Computed properties of Co3PtCu2 (Amm2)

Co3PtCu2 was built from Co3AgCu2 (Amm2; itself made from Cu by substitution) by replacing Ag by Ni, then replacing Ni by Pt.

The geometry is from PBEsol (our DFT code, 420 eV cutoff) under symmetry constraints. Single-point runs followed with the hybrid HSE06 (our DFT code) and OFR2 (VASP). Values from the machine-learned potential MACE-MPA-0 follow a separate relaxation.

Computing times, on virtual CPUs of a shared AMD EPYC server
Method | k-points | One run
PBEsol (our DFT code) | 11×11×11 | 3.3 min on 1 CPU
OFR2 (VASP) | 11×11×11 | not given
r2SCAN (GPAW) | 11×11×11 | not given
HSE06 (our DFT code) | 9×9×9 | 1.7 min on 16 CPUs
MACE-MPA-0 | n/a | under 1 s on 1 CPU
PBEsol+DMFT (w2dynamics) | 10×10×10 | not given
One run is the wall time to compute the 6-atom cell from scratch, at fixed geometry with those k-points, plus any analysis of its bands, orbitals and charges, which differs between methods. DMFT's k-points and times are for primitive cells, which can have fewer atoms, and one run covers its bands and all the iterations of its loop.

HSE06 tends to make a metal's bands too wide and its moments too large, so a GGA is often nearer to measurement. OFR2 is an orbital-free form of r2SCAN, made for metals, which takes the density's Laplacian in place of the kinetic energy density. The density of states is a broadened average over interpolated bands, and can be 20% or more from the value at the Fermi level itself. Bulk Co3PtCu2 was computed with parallel spins. At its relaxed geometry under PBEsol, one antiparallel start ends within 15 meV per magnetic atom, so the true order is left open.

data_Co3PtCu2
_symmetry_space_group_name_H-M 'Amm2'
_symmetry_Int_Tables_number 38
_cell_length_a 3.603
_cell_length_b 3.598
_cell_length_c 10.77
_cell_angle_alpha 90
_cell_angle_beta 90
_cell_angle_gamma 90
loop_
_atom_site_label
_atom_site_fract_x
_atom_site_fract_y
_atom_site_fract_z
Co1 0 0 0.0068
Co2 0.5 0 0.5079
Co3 0.5 0 0.1538
Cu1 0 0 0.3355
Cu2 0 0 0.6624
Pt1 0.5 0 0.8336

At 0 K, MACE-MPA-0 finds no imaginary vibration in a supercell of 48 atoms. In PBEsol it is unstable against its elements.

Formation energy (eV/atom): PBEsol gives 0.057, MACE-MPA-0 gives 0.039
Spin moment per atom (μB): PBEsol gives 0.93, HSE06 gives 1.07, OFR2 gives 0.96
Volume per atom (Å³): PBEsol gives 11.63, MACE-MPA-0 gives 12.15
Bulk modulus (GPa): MACE-MPA-0 gives 178
Density of states at E_F (states/eV per atom): PBEsol gives 1.03, HSE06 gives 0.29, OFR2 gives 0.88

It has no band gap in PBEsol, and the states at the Fermi level are mainly Co d. It has none in HSE06 either. Dynamical mean-field theory (PBEsol+DMFT in w2dynamics; U = 7.3 eV and J = 0.88 eV on Co d) describes the paramagnet at 600 K. Such results depend on U and J. The paramagnet is a metal whose quasiparticles are damped, so its mass enhancement is rough. It has a mass enhancement of 3.5 and unscreened d moments of up to 1.3 μB.